Relaxed structures: ZnS

The amount of Pt in ZnS was varied, by putting it in place of one Zn atom (site 1 of 3) in cells of 48 and 12 atoms. In each cell the atoms and the lattice relaxed.

Pt substituting for Zn (site 1 of 3) in ZnS (P63mc), 4.17% Pt, spin-polarized, relaxed in r2SCAN:
{"group": "P3m1", "cell": {"a": 7.634, "c": 18.648}, "sites": [["Pt", "1a", 0, 0, 0.0065], ["S", "1a", 0, 0, 0.3742], ["S", "1a", 0, 0, 0.8777], ["S", "1b", "1/3", "2/3", 0.2091], ["S", "1b", "1/3", "2/3", 0.5421], ["S", "1c", "2/3", "1/3", 0.0413], ["S", "1c", "2/3", "1/3", 0.7075], ["S", "3d", 0.1662, 0.3325, 0.7086], ["S", "3d", 0.1718, 0.3436, 0.0413], ["S", "3d", 0.333, 0.1665, 0.2074], ["S", "3d", 0.333, 0.1665, 0.5416], ["S", "3d", 0.5002, 0.0005, 0.3747], ["S", "3d", 0.5003, 0.0005, 0.8741], ["Zn", "1a", 0, 0, 0.4996], ["Zn", "1b", "1/3", "2/3", 0.334], ["Zn", "1b", "1/3", "2/3", 0.6675], ["Zn", "1c", "2/3", "1/3", 0.1664], ["Zn", "1c", "2/3", "1/3", 0.8325], ["Zn", "3d", 0, 0.5, 0.5001], ["Zn", "3d", 0.1658, 0.3317, 0.8339], ["Zn", "3d", 0.1675, 0.3349, 0.1663], ["Zn", "3d", 0.333, 0.1665, 0.6666], ["Zn", "3d", 0.3333, 0.1667, 0.3326], ["Zn", "3d", 0.5009, 0.0018, 0.9989]]}

Pt substituting for Zn (site 1 of 3) in ZnS (P63mc), 4.17% Pt, spin-polarized, relaxed in PBEsol (doubtful):
{"group": "P3m1", "cell": {"a": 7.557, "c": 18.65}, "sites": [["Pt", "1a", 0, 0, 0.0016], ["S", "1a", 0, 0, 0.3749], ["S", "1a", 0, 0, 0.8724], ["S", "1b", "1/3", "2/3", 0.2108], ["S", "1b", "1/3", "2/3", 0.5409], ["S", "1c", "2/3", "1/3", 0.0418], ["S", "1c", "2/3", "1/3", 0.7086], ["S", "3d", 0.0009, 0.5004, 0.8748], ["S", "3d", 0.1672, 0.3344, 0.7074], ["S", "3d", 0.1675, 0.3349, 0.0435], ["S", "3d", 0.3332, 0.1666, 0.5419], ["S", "3d", 0.3334, 0.1667, 0.2084], ["S", "3d", 0.5005, 0.001, 0.3752], ["Zn", "1a", 0, 0, 0.4997], ["Zn", "1b", "1/3", "2/3", 0.3348], ["Zn", "1b", "1/3", "2/3", 0.665], ["Zn", "1c", "2/3", "1/3", 0.1664], ["Zn", "1c", "2/3", "1/3", 0.8332], ["Zn", "3d", 0.0005, 0.5002, 0.9991], ["Zn", "3d", 0.1664, 0.3327, 0.8317], ["Zn", "3d", 0.1676, 0.3352, 0.1678], ["Zn", "3d", 0.3334, 0.1667, 0.3329], ["Zn", "3d", 0.3335, 0.1668, 0.6664], ["Zn", "3d", 0.5004, 0.0008, 0.4998]]}

Pt substituting for Zn (site 1 of 3) in ZnS (P63mc), 4.17% Pt, spin-polarized, relaxed in r2SCAN+rVV10:
{"group": "P3m1", "cell": {"a": 7.604, "c": 18.577}, "sites": [["Pt", "1a", 0, 0, 0.0068], ["S", "1a", 0, 0, 0.3742], ["S", "1a", 0, 0, 0.8779], ["S", "1b", "1/3", "2/3", 0.2092], ["S", "1b", "1/3", "2/3", 0.5422], ["S", "1c", "2/3", "1/3", 0.0414], ["S", "1c", "2/3", "1/3", 0.7075], ["S", "3d", 0.1662, 0.3324, 0.7087], ["S", "3d", 0.172, 0.3439, 0.0413], ["S", "3d", 0.3329, 0.1665, 0.2074], ["S", "3d", 0.333, 0.1665, 0.5416], ["S", "3d", 0.5003, 0.0005, 0.3747], ["S", "3d", 0.5003, 0.0005, 0.874], ["Zn", "1a", 0, 0, 0.4995], ["Zn", "1b", "1/3", "2/3", 0.334], ["Zn", "1b", "1/3", "2/3", 0.6676], ["Zn", "1c", "2/3", "1/3", 0.1664], ["Zn", "1c", "2/3", "1/3", 0.8324], ["Zn", "3d", 0, 0.5, 0.5001], ["Zn", "3d", 0.1657, 0.3314, 0.834], ["Zn", "3d", 0.1675, 0.335, 0.1663], ["Zn", "3d", 0.333, 0.1665, 0.6666], ["Zn", "3d", 0.3333, 0.1667, 0.3326], ["Zn", "3d", 0.5011, 0.0022, 0.9988]]}

Pt substituting for Zn (site 1 of 3) in ZnS (P63mc), 16.7% Pt, relaxed in r2SCAN:
12
Lattice="1.8931 -3.2789 0 -3.7861 0 0 0 0 -18.8365" pbc="T T T"
S 0 0 -16.45
Zn -1.893 -1.093 -15.652
S -1.893 -1.093 -13.31
Zn 0 -2.186 -12.531
S 0 -2.186 -10.189
Zn 0 0 -9.404
S 0 0 -7.059
Zn 0 -2.186 -6.276
S 0 -2.186 -3.936
Zn -1.893 -1.093 -3.174
S -1.893 -1.093 -0.833
Pt 0 0 -0.064

Pt substituting for Zn (site 1 of 3) in ZnS (P63mc), 16.7% Pt, relaxed in PBEsol:
12
Lattice="1.8815 -3.2589 0 -3.763 0 0 0 0 -18.7128" pbc="T T T"
S 0 0 -16.356
Zn -1.882 -1.086 -15.552
S -1.882 -1.086 -13.228
Zn 0 -2.173 -12.449
S 0 -2.173 -10.124
Zn 0 0 -9.341
S 0 0 -7.012
Zn 0 -2.173 -6.231
S 0 -2.173 -3.907
Zn -1.882 -1.086 -3.149
S -1.882 -1.086 -0.824
Pt 0 0 -0.054

Pt substituting for Zn (site 1 of 3) in ZnS (P63mc), 16.7% Pt, relaxed in r2SCAN+rVV10:
12
Lattice="1.8857 -3.2661 0 -3.7714 0 0 0 0 -18.7643" pbc="T T T"
S 0 0 -16.389
Zn -1.886 -1.089 -15.592
S -1.886 -1.089 -13.26
Zn 0 -2.177 -12.482
S 0 -2.177 -10.151
Zn 0 0 -9.367
S 0 0 -7.031
Zn 0 -2.177 -6.25
S 0 -2.177 -3.92
Zn -1.886 -1.089 -3.161
S -1.886 -1.089 -0.833
Pt 0 0 -0.061

Pt substituting for Zn (site 1 of 3) in ZnS (P63mc), 16.7% Pt, relaxed in HSE06 (doubtful: the k-mesh, or the interpolation on it, may be too coarse):
12
Lattice="1.909 -3.3065 0 -3.818 0 0 0 0 -18.8238" pbc="T T T"
S 0 0 -16.461
Zn -1.909 -1.102 -15.683
S -1.909 -1.102 -13.326
Zn 0 -2.204 -12.547
S 0 -2.204 -10.19
Zn 0 0 -9.403
S 0 0 -7.043
Zn 0 -2.204 -6.26
S 0 -2.204 -3.903
Zn -1.909 -1.102 -3.138
S -1.909 -1.102 -0.762
Pt 0 0 -0.092
